Relaxed structures: SnTe2

One point defect at a time was put into SnTe2: Te vacancy; Sn-on-Te antisite. The perfect cell has 24 atoms. Its lattice was held, and the atoms relaxed.

SnTe2 (I41/amd), relaxed in PBEsol (VASP):
{"group": "I4_1/amd", "origin": 2, "cell": {"a": 8.019, "c": 11.341}, "sites": [["Sn", "8c", 0, 0, 0], ["Te", "16h", 0, 0.0223, 0.261]]}

A neutral Te vacancy in SnTe2 (I41/amd), 24-atom cell, relaxed in PBEsol (VASP):
23
Lattice="0 -5.6703 -5.6703 0 -5.6703 5.6703 -11.3406 0 0" pbc="T T T"
Sn -4.055 -4.354 -4.354
Te -1.223 -4.366 -4.366
Te -9.985 -6.784 -4.218
Te -7.233 -1.565 -1.565
Te -1.354 -7.218 -1.547
Sn -4.29 -1.529 -1.529
Te -4.443 -4.472 -1.427
Sn -1.432 -4.275 -1.424
Te -9.847 -3.996 -1.385
Te -6.779 -7.006 -1.335
Sn -9.733 -6.925 -1.254
Te -1.348 -1.294 -1.294
Te -9.985 -9.889 -1.114
Te -4.443 -7.097 1.199
Te -7.151 -4.418 1.252
Sn -1.432 -7.095 1.395
Sn -7.075 -1.577 1.362
Te -4.123 -1.63 1.435
Sn -10.114 -4.101 1.569
Te -1.772 -4.102 1.568
Te -9.847 -7.056 1.674
Te -4.123 -4.235 4.04
Sn -7.075 -4.309 4.094

A neutral Sn-on-Te antisite in SnTe2 (I41/amd), 24-atom cell, relaxed in PBEsol (VASP):
24
Lattice="0 -5.6703 -5.6703 0 -5.6703 5.6703 -11.3406 0 0" pbc="T T T"
Sn -3.992 -4.457 -4.457
Te -9.914 -6.821 -4.371
Te -1.153 -4.362 -4.362
Sn -6.937 -7.083 -4.182
Sn -7.844 -3.581 -3.581
Te -1.481 -7.238 -1.567
Sn -4.313 -1.592 -1.592
Te -4.515 -4.527 -1.535
Te -7.231 -1.516 -1.516
Sn -6.937 -9.853 -1.413
Sn -9.878 -7.081 -1.411
Sn -1.541 -4.29 -1.445
Te -9.853 -4.134 -1.448
Te -1.361 -1.314 -1.314
Te -9.914 -10.041 -1.151
Te -6.918 -6.891 -1.22
Te -4.515 -7.205 1.143
Sn -1.541 -7.115 1.381
Te -6.936 -4.289 1.381
Te -3.958 -1.743 1.387
Te -9.853 -7.118 1.536
Sn -9.858 -4.119 1.552
Te -1.687 -4.094 1.577
Te -3.958 -4.283 3.927
